Relaxed structures: InGaS2

Films of InGaS2 with (100) faces were cut to different thicknesses. Each has the bulk's composition, and bare surfaces. Indices refer to the conventional cell of the ordered crystal (Pmn21). The in-plane lattice was held at the bulk's, and all atoms relaxed.

The (100) surface of InGaS2 (Pmn21), 3.8 Å film, relaxed in PBEsol:
8
Lattice="4.465 0 0 0 10.1405 0 0 0 14.8871" pbc="T T F"
S 1.116 2.865 6.128
S 1.116 7.126 6.114
Ga 3.349 6.444 7.025
In 3.349 3.846 7.05
In 1.116 8.916 7.837
Ga 1.116 1.374 7.862
S 3.349 2.056 8.773
S 3.349 7.935 8.759

The (100) surface of InGaS2 (Pmn21), 3.8 Å film, relaxed in r2SCAN:
8
Lattice="4.822 0 0 0 10.1087 0 0 0 14.8871" pbc="T T F"
S 1.095 6.946 6.165
S 1.207 3.047 6.268
In 3.479 3.836 7.229
Ga 4.002 6.389 7.22
Ga 0.82 1.334 7.667
In 1.343 8.89 7.658
S 3.615 8.102 8.619
S 3.727 1.891 8.722

The (100) surface of InGaS2 (Pmn21), 5.7 Å film, relaxed in PBEsol:
12
Lattice="4.465 0 0 0 10.1405 0 0 0 16.7741" pbc="T T F"
S 0.725 3.355 6.23
S 1.448 6.534 6.411
In 1.125 8.876 6.717
Ga 1.363 1.379 6.817
S 3.088 1.596 8.387
In 4.036 4.078 8.387
Ga 2.647 6.324 8.387
S 3.47 8.557 8.387
Ga 1.363 1.379 9.957
In 1.125 8.876 10.057
S 1.448 6.534 10.363
S 0.725 3.355 10.544

The (100) surface of InGaS2 (Pmn21), 5.7 Å film, relaxed in r2SCAN:
12
Lattice="4.822 0 0 0 10.1087 0 0 0 16.7741" pbc="T T F"
S 0.36 3.16 6.155
S 1.965 6.593 6.388
In 1.206 8.834 6.636
Ga 1.399 1.374 6.738
S 2.935 1.719 8.387
In 4.343 4.056 8.387
Ga 3.1 6.407 8.387
S 4.126 8.547 8.387
Ga 1.399 1.374 10.036
In 1.206 8.834 10.138
S 1.965 6.593 10.386
S 0.36 3.16 10.619

The (100) surface of InGaS2 (Pmn21), 7.5 Å film, relaxed in PBEsol:
16
Lattice="4.465 0 0 0 10.1405 0 0 0 18.6612" pbc="T T F"
S 1.161 6.644 6.237
S 1.06 3.317 6.325
In 0.942 8.892 7.078
Ga 1.2 1.315 7.282
In 3.472 3.961 7.733
Ga 2.552 6.39 8.002
S 3.269 1.524 8.516
S 3.29 8.519 8.487
S 1.196 6.594 10.145
S 1.175 3.449 10.174
Ga 1.913 1.32 10.659
In 0.993 9.031 10.928
Ga 3.265 6.385 11.38
In 3.523 3.821 11.583
S 3.405 8.388 12.336
S 3.304 1.574 12.424

The (100) surface of InGaS2 (Pmn21), 9.4 Å film, relaxed in PBEsol:
20
Lattice="4.465 0 0 0 10.1405 0 0 0 20.5482" pbc="T T F"
S 0.835 3.333 6.211
S 1.415 6.532 6.4
In 1.083 8.866 6.835
Ga 1.313 1.351 6.962
In 3.947 4.026 8.209
Ga 2.663 6.303 8.305
S 3.44 8.526 8.337
S 3.169 1.545 8.393
Ga 1.771 1.321 10.274
S 0.992 3.481 10.274
S 1.323 6.596 10.274
In 0.606 9.045 10.274
S 3.169 1.545 12.155
Ga 2.663 6.303 12.243
S 3.44 8.526 12.211
In 3.947 4.026 12.339
Ga 1.313 1.351 13.587
In 1.083 8.866 13.714
S 1.415 6.532 14.148
S 0.835 3.333 14.337

The (100) surface of InGaS2 (Pmn21), 9.4 Å film, relaxed in r2SCAN:
20
Lattice="4.822 0 0 0 10.1087 0 0 0 20.5482" pbc="T T F"
S 0.588 3.137 6.143
S 1.719 6.517 6.417
In 1.245 8.822 6.823
Ga 1.504 1.345 6.918
In 4.264 4.021 8.212
Ga 2.981 6.324 8.31
S 3.915 8.48 8.267
S 3.174 1.637 8.444
Ga 1.761 1.344 10.274
S 0.872 3.459 10.274
S 1.668 6.687 10.274
In 0.571 9.031 10.274
S 3.174 1.637 12.104
Ga 2.981 6.324 12.238
In 4.264 4.021 12.337
S 3.915 8.48 12.281
Ga 1.504 1.345 13.63
In 1.245 8.822 13.725
S 1.719 6.517 14.131
S 0.588 3.137 14.405
